Cs2SrMg2S4 (C2/m)

This crystal was modelled from Cs2SrZn2S4 (C2/m) by replacing Zn by Mg.

Method
r2SCAN: meta-GGA DFT (our DFT code), gave the structure
HSE06: hybrid DFT (our DFT code), at the r2SCAN geometry
PBEsol: plane-wave DFT (our DFT code), relaxed for itself
SevenNet-l3i5: machine-learned potential, relaxed for itself

Computing times, on virtual CPUs of a shared AMD EPYC server
Method | k-points | One run
r2SCAN (our DFT code) | 6×3×6 | 63 s on 1 CPU
PBEsol (our DFT code) | 6×3×6 | 30 s on 1 CPU
revTPSS (VASP) | 6×3×6 | not given
HLE17 (VASP) | 6×3×6 | not given
PBEsol0 (VASP) | 4×2×4 | not given
HSE06 (our DFT code) | 4×2×4 | 72 s on 1 CPU
SevenNet-l3i5 | n/a | under 1 s on 1 CPU
One run is the wall time to compute the 9-atom cell from scratch, at fixed geometry with those k-points, plus any analysis of its bands, orbitals and charges, which differs between methods.

The formation energy's elemental references include the S8 molecule.

Structure
The crystal is monoclinic (C2/m). Its primitive cell in POSCAR format:
Cs2SrMg2S4
1.0
0 4.252 0
-2.7668 0 7.7226
8.159 -2.126 0.0851
S Mg Sr Cs
4 2 1 2
Direct
0.2046 0.1471 0.4091
0.7954 0.8529 0.5909
0.4702 0.2259 0.9403
0.5298 0.7741 0.0597
0.3263 0.0254 0.6525
0.6737 0.9746 0.3475
0 0 0
0.1251 0.5336 0.2503
0.8749 0.4664 0.7497

Properties
Property | Method and value
Band gap (eV) | r2SCAN gives 3.33, HSE06 gives 3.74, PBEsol gives 2.72
Formation energy (eV/atom) | r2SCAN gives −1.783, PBEsol gives −1.556, SevenNet-l3i5 gives −1.517
Volume per atom (Å³) | r2SCAN gives 29.88, PBEsol gives 28.79, SevenNet-l3i5 gives 30.74
Mean static permittivity | r2SCAN gives 8.1, PBEsol gives 8.9
Bulk modulus (GPa) | PBEsol gives 27, SevenNet-l3i5 gives 24
Harmonic-mean electron mass (m_e) | r2SCAN gives 0.324, PBEsol gives 0.292
Long-wavelength refractive index | r2SCAN gives 1.90, PBEsol gives 2.02
Shear modulus (GPa) | PBEsol gives 16, SevenNet-l3i5 gives 13

In r2SCAN the valence edge is mainly S p.

Stability
At 0 K, r2SCAN finds no imaginary vibration at the zone centre.